Monoclinic SrIrO4 from first principles

The starting structure is a calculated one from the Alexandria database (agm005794484).

How was it computed?
VASP relaxed the cell in r2SCAN, with PBE PAW potentials (O, Sr_sv, Ir), a 520 eV cutoff, Gaussian smearing of 0.1 eV. A copy was also relaxed with the machine-learned potential MACE-MPA-0.

Computing times, on virtual CPUs of a shared Intel Xeon server
Method | k-points | One run
r2SCAN (VASP) | 7×7×7 | not given
r2SCAN (GPAW) | 7×7×7 | 15 min on 8 CPUs
HSE06 (VASP) | 4×4×4 | not given
MACE-MPA-0 | n/a | under 1 s on 1 CPU
One run is the wall time to compute the 12-atom cell from scratch, at fixed geometry with those k-points, plus any analysis of its bands, orbitals and charges, which differs between methods.

The density of states is a broadened average over interpolated bands, and can be 20% or more from the value at the Fermi level itself.

Where are the atoms?
The crystal is monoclinic (C2/c). Its primitive cell in POSCAR format:
SrIrO4
1.0
2.6969 -6.6056 -0.033
2.6969 6.6056 -0.033
-0.1112 0 5.0263
O Sr Ir
8 2 2
Direct
0.7283 0.6424 0.5791
0.2717 0.3576 0.4209
0.3576 0.2717 0.9209
0.6424 0.7283 0.0791
0.9003 0.565 0.1649
0.0997 0.435 0.8351
0.435 0.0997 0.3351
0.565 0.9003 0.6649
0.832 0.168 0.25
0.168 0.832 0.75
0.5689 0.4311 0.25
0.4311 0.5689 0.75

What is known of its stability?
At 0 K, MACE-MPA-0 finds no imaginary vibration in a supercell of 24 atoms.

What does the calculation predict?
Property | r2SCAN | MACE-MPA-0
Formation energy (eV/atom) | −1.552 | −1.623
Volume per atom (Å³) | 14.92 | 15.37
Bulk modulus (GPa) | n/a | 59
Density of states within 0.4 eV of E_F (states/eV per atom) | 0.72 | n/a

It has no band gap in r2SCAN, and the states at the Fermi level are mainly Ir d and O p.